Relaxed structures: PtBi2

In PtBi2, every Bi atom was replaced by As, Sn, Sb or Pb. Each began in the structure of PtBi2, and the atoms and the lattice relaxed within its symmetry.

PtSn2 (I4/mmm), relaxed in PBE+D3(BJ) (VASP):
{"group": "I4/mmm", "cell": {"a": 3.255, "c": 12.177}, "sites": [["Pt", "2a", 0, 0, 0], ["Sn", "4e", 0, 0, 0.3582]]}

PtSb2 (I4/mmm), unstable to distortion according to a learned potential, relaxed in PBE+D3(BJ) (VASP):
{"group": "I4/mmm", "cell": {"a": 3.26, "c": 12.298}, "sites": [["Pt", "2a", 0, 0, 0], ["Sb", "4e", 0, 0, 0.3595]]}

PtSn2 (I4/mmm), held on the lattice of PtBi2, relaxed in PBE+D3(BJ) (VASP):
{"group": "I4/mmm", "cell": {"a": 3.394, "c": 12.623}, "sites": [["Pt", "2a", 0, 0, 0], ["Sn", "4e", 0, 0, 0.368]]}
